Relaxed structures: MgAu5Bi

One point defect at a time was put into MgAu5Bi: Au vacancy (10-fold site); Au-on-Bi antisite; Au interstitial. The perfect cell has 28 atoms. Its lattice was held, and the atoms relaxed.

MgAu5Bi (P4/mmm), relaxed in r2SCAN:
{"group": "P4/mmm", "cell": {"a": 4.018, "c": 8.79}, "sites": [["Au", "1c", 0.5, 0.5, 0], ["Au", "4i", 0, 0.5, 0.2383], ["Bi", "1d", 0.5, 0.5, 0.5], ["Mg", "1a", 0, 0, 0]]}

MgAu5Bi (P4/mmm), relaxed in PBEsol:
{"group": "P4/mmm", "cell": {"a": 3.977, "c": 8.76}, "sites": [["Au", "1c", 0.5, 0.5, 0], ["Au", "4i", 0, 0.5, 0.2387], ["Bi", "1d", 0.5, 0.5, 0.5], ["Mg", "1a", 0, 0, 0]]}

A neutral Au vacancy (10-fold site) in MgAu5Bi (P4/mmm), 28-atom cell, relaxed in r2SCAN:
27
Lattice="0 8.0367 0 -8.0367 0 0 4.0183 4.0183 8.7898" pbc="T T T"
Mg -4.018 0.014 0.009
Mg 0 0.018 0.036
Mg -4.018 4.004 0.009
Mg 0 4 0.036
Au -6.048 6.027 0
Au -1.989 6.027 0
Au -6.071 2.009 0.051
Au -1.966 2.009 0.051
Au -4.018 2.009 2.076
Au -6.077 3.976 2.11
Au -1.96 3.976 2.11
Au -4.018 6.027 2.069
Au 0 6.027 2.098
Au -6.077 8.079 2.11
Au -1.96 8.079 2.11
Bi -1.923 2.009 4.333
Bi 1.923 2.009 4.333
Bi -5.996 6.027 4.371
Bi -2.041 6.027 4.371
Au -4.018 10.046 6.519
Au -2.011 4.019 6.725
Au 2.011 4.019 6.725
Au -4.018 6.027 6.727
Au 0 6.027 6.663
Au -2.011 8.036 6.725
Au 2.011 8.036 6.725
Au 0 10.046 6.705

A neutral Au vacancy (10-fold site) in MgAu5Bi (P4/mmm), 28-atom cell, relaxed in PBEsol:
27
Lattice="0 7.9537 0 -7.9537 0 0 3.9768 3.9768 8.7603" pbc="T T T"
Mg -3.977 0.012 0.013
Mg 0 0.024 0.036
Au -5.993 1.988 0.04
Au -1.961 1.988 0.04
Mg -3.977 3.965 0.013
Mg 0 3.953 0.036
Au -5.987 5.965 0.004
Au -1.967 5.965 0.004
Au -3.977 1.988 2.09
Au -6.009 3.935 2.099
Au -1.944 3.935 2.099
Au -3.977 5.965 2.074
Au 0 5.965 2.099
Au -6.009 7.996 2.099
Au -1.944 7.996 2.099
Bi -1.885 1.988 4.321
Bi 1.885 1.988 4.321
Bi -5.941 5.965 4.357
Bi -2.013 5.965 4.357
Au -3.977 9.942 6.526
Au 0 5.965 6.639
Au -1.992 3.976 6.687
Au 1.992 3.976 6.687
Au -3.977 5.965 6.699
Au -1.992 7.955 6.687
Au 1.992 7.955 6.687
Au 0 9.942 6.695

A neutral Au-on-Bi antisite in MgAu5Bi (P4/mmm), 28-atom cell, relaxed in r2SCAN:
{"group": "I4/mmm", "cell": {"a": 8.037, "c": 17.58}, "sites": [["Au", "2b", 0, 0, 0.5], ["Au", "4d", 0, 0.5, 0.25], ["Au", "4e", 0, 0, 0.2527], ["Au", "16n", 0, 0.2457, 0.3749], ["Au", "16n", 0, 0.2507, 0.1322], ["Bi", "2a", 0, 0, 0], ["Bi", "4c", 0, 0.5, 0], ["Mg", "8f", 0.25, 0.25, 0.25]]}

A neutral Au-on-Bi antisite in MgAu5Bi (P4/mmm), 28-atom cell, relaxed in PBEsol:
{"group": "I4/mmm", "cell": {"a": 7.954, "c": 17.521}, "sites": [["Au", "2b", 0, 0, 0.5], ["Au", "4d", 0, 0.5, 0.25], ["Au", "4e", 0, 0, 0.2525], ["Au", "16n", 0, 0.2458, 0.3751], ["Au", "16n", 0, 0.2508, 0.1318], ["Bi", "2a", 0, 0, 0], ["Bi", "4c", 0, 0.5, 0], ["Mg", "8f", 0.25, 0.25, 0.25]]}

A neutral Au interstitial in MgAu5Bi (P4/mmm), 28-atom cell, relaxed in r2SCAN:
{"group": "I4/mmm", "cell": {"a": 8.037, "c": 17.58}, "sites": [["Au", "2a", 0, 0, 0], ["Au", "8f", 0.25, 0.25, 0.25], ["Au", "16n", 0, 0.2502, 0.1311], ["Au", "16n", 0, 0.2515, 0.3667], ["Bi", "8h", 0.233, 0.233, 0.5], ["Mg", "4d", 0, 0.5, 0.25], ["Mg", "4e", 0, 0, 0.2494]]}

A neutral Au interstitial in MgAu5Bi (P4/mmm), 28-atom cell, relaxed in PBEsol:
{"group": "I4/mmm", "cell": {"a": 7.954, "c": 17.521}, "sites": [["Au", "2a", 0, 0, 0], ["Au", "8f", 0.25, 0.25, 0.25], ["Au", "16n", 0, 0.2503, 0.1301], ["Au", "16n", 0, 0.2512, 0.3666], ["Bi", "8h", 0.2328, 0.2328, 0.5], ["Mg", "4d", 0, 0.5, 0.25], ["Mg", "4e", 0, 0, 0.2486]]}
